Computed properties of Pb3Ge7 (R3m)

This crystal was built from Sn3Ge7 (R3m; itself made from Ge by substitution) by replacing Sn by Pb.

How was it computed?
PBEsol: plane-wave DFT (VASP), gave the structure
PET-OMAD-S: machine-learned potential, relaxed for itself

Computing times, on virtual CPUs of a shared server
Method | k-points | One run
PBEsol (VASP) | 8×8×8 | 2.8 min on 8 CPUs
SCAN (VASP) | 8×8×8 | 14 min on 4 CPUs
PET-OMAD-S | n/a | under 1 s on 1 CPU
One run is the wall time to compute the 10-atom cell from scratch, at fixed geometry with those k-points, plus any analysis of its bands, orbitals and charges, which differs between methods.

The density of states is a broadened average over interpolated bands, and can be 20% or more from the value at the Fermi level itself.

What does the calculation predict?
Formation energy (eV/atom): PBEsol gives 0.226, PET-OMAD-S gives 0.215
Volume per atom (Å³): PBEsol gives 27.99, PET-OMAD-S gives 28.07
Bulk modulus (GPa): PET-OMAD-S gives 47
Density of states at E_F (states/eV per atom): PBEsol gives 0.15

It has no band gap in PBEsol, and the states at the Fermi level are mainly Ge p and Pb p.

What is known of its stability?
At 0 K, PET-OMAD-S finds a vibration that is very soft or unstable. In PBEsol it is unstable against its elements.

Where are the atoms?
{"space_group": "R3m (No. 160, hexagonal axes)", "abc_angstrom": [4.27, 4.27, 53.173], "angles": [90, 90, 120], "sites": [["Ge", "3a", 0, 0, 0.3547], ["Ge", "3a", 0, 0, 0.4008], ["Ge", "3a", 0, 0, 0.748], ["Ge", "3a", 0, 0, 0.7942], ["Ge", "3a", 0, 0, 0.1984], ["Ge", "3a", 0, 0, 0.6032], ["Ge", "3a", 0, 0, 0.9501], ["Pb", "3a", 0, 0, 0.0016], ["Pb", "3a", 0, 0, 0.1475], ["Pb", "3a", 0, 0, 0.5515]]}